Crystal record: MoPdS4 (R-3)

MoPdS4 was modelled from PdSe2 (Pa-3) by replacing 50% of the Pd by Mo in an ordered pattern, then replacing Se by S, then rearranging the Mo and Pd atoms into a pattern of space group R-3.

How was it computed?
The geometry is from r2SCAN (our DFT code, 500 eV cutoff) under symmetry constraints. Single-point runs followed with the hybrid HSE06 (our DFT code). Values from PBEsol (our DFT code) follow a separate relaxation.

Computing times, on virtual CPUs of a shared AMD EPYC server
Method | k-points | One run
r2SCAN (our DFT code) | 6×5×5 | 2.3 min on 8 CPUs
r2SCAN (VASP) | 6×5×5 | not given
PBEsol (our DFT code) | 6×5×5 | 1.8 min on 4 CPUs
TM (VASP) | 6×5×5 | not given
r2SCAN (our DFT code, second run) | 6×5×5 | 97 s on 6 CPUs
HSE06 (our DFT code) | 6×5×5 | 4.6 min on 16 CPUs
HISS (our DFT code) | 6×5×5 | 4.2 min on 16 CPUs
One run is the wall time to compute the 24-atom cell from scratch, at fixed geometry with those k-points, plus any analysis of its bands, orbitals and charges, which differs between methods.

r2SCAN tends to overstate a metal's moments. The formation energy's elemental references include the S8 molecule. HSE06 tends to make a metal's bands too wide and its moments too large, so a GGA is often nearer to measurement. The density of states is a broadened average over interpolated bands, and can be 20% or more from the value at the Fermi level itself. The spins were started parallel, and another order may lie lower.

What does the calculation predict?
Property | r2SCAN | HSE06 | PBEsol
Formation energy (eV/atom) | −0.389 | n/a | −0.422
Spin moment per atom (μB) | 0.08 | 0.01 | 0.03
Volume per atom (Å³) | 16.66 | n/a | 16.00
Density of states within 0.4 eV of E_F (states/eV per atom) | 0.49 | 0.27 | 0.54

It has no band gap in r2SCAN, and the states at the Fermi level are mainly S p and Mo d. It has none in HSE06 or HISS either.

What is known of its stability?
At 0 K, the machine-learned potential MACE-MPA-0 finds no imaginary vibration at the zone centre. In r2SCAN another ordering, of space group P21/c, lies 37 meV/atom lower.

Where are the atoms?
The crystal is trigonal, R-3 (No. 148, hexagonal axes), with a = 8.339 Å, c = 19.917 Å. Its sites are S 18f (0.0911, 0.4082, 0.1055), 18f (0.2459, 0.2538, 0.0672), 6c (0, 0, 0.1976), 6c (0, 0, 0.3074); Mo 9d (0, 1/2, 1/2), 3b (0, 0, 1/2); Pd 9e (0, 1/2, 0), 3a (0, 0, 0).